Crystal record: WPt (Amm2)

This crystal was derived from MoPt (Amm2) by replacing Mo by W.

Structure relaxed by r2SCAN in our DFT code. Relaxed separately: the hybrid HSE06 (our DFT code), PBEsol (our DFT code) and the machine-learned potential MACE-MPA-0.

Computing times, on virtual CPUs of a shared AMD EPYC server
Method | k-points | One run
r2SCAN (our DFT code) | 9×10×10 | 1.9 min on 1 CPU
r2SCAN (VASP) | 9×10×10 | not given
PBEsol (our DFT code) | 9×10×10 | 61 s on 1 CPU
r2SCAN+rVV10 (VASP) | 9×10×10 | not given
OFR2 (VASP) | 9×10×10 | not given
HSE06 (our DFT code) | 7×8×8 | 64 s on 6 CPUs
MACE-MPA-0 | n/a | under 1 s on 1 CPU
One run is the wall time to compute the 6-atom cell from scratch, at fixed geometry with those k-points, plus any analysis of its bands, orbitals and charges, which differs between methods.

HSE06 tends to make a metal's bands too wide and its moments too large, so a GGA is often nearer to measurement. The density of states is a broadened average over interpolated bands, and can be 20% or more from the value at the Fermi level itself.

The crystal is orthorhombic, Amm2 (No. 38), with a = 4.489 Å, b = 8.469 Å, c = 4.844 Å. Its sites are W 2a (0, 0, 0.001), 4e (1/2, 0.168, 0.150); Pt 2b (1/2, 0, 0.643), 4d (0, 0.169, 0.487).

Formation energy (eV/atom): r2SCAN gives −0.183, HSE06 gives −0.211, PBEsol gives −0.220, MACE-MPA-0 gives −0.180
Volume per atom (Å³): r2SCAN gives 15.35, HSE06 gives 15.21, PBEsol gives 15.15, MACE-MPA-0 gives 15.51
Bulk modulus (GPa): HSE06 gives 324, PBEsol gives 321, MACE-MPA-0 gives 304
Density of states at E_F (states/eV per atom): r2SCAN gives 0.53, HSE06 gives 0.38, PBEsol gives 0.56
Shear modulus (GPa): HSE06 gives 151, PBEsol gives 149, MACE-MPA-0 gives 109
Debye temperature from elasticity (K): HSE06 gives 363, PBEsol gives 360, MACE-MPA-0 gives 311
Highest phonon at Γ (cm⁻¹): r2SCAN gives 189, HSE06 gives 197, PBEsol gives 191, MACE-MPA-0 gives 130

It has no band gap in r2SCAN, and the states at the Fermi level are mainly W d and Pt d. It has none in HSE06 either. The force field EAM has no result, as it relaxes the crystal to another structure.

At 0 K, r2SCAN finds no imaginary vibration at the zone centre.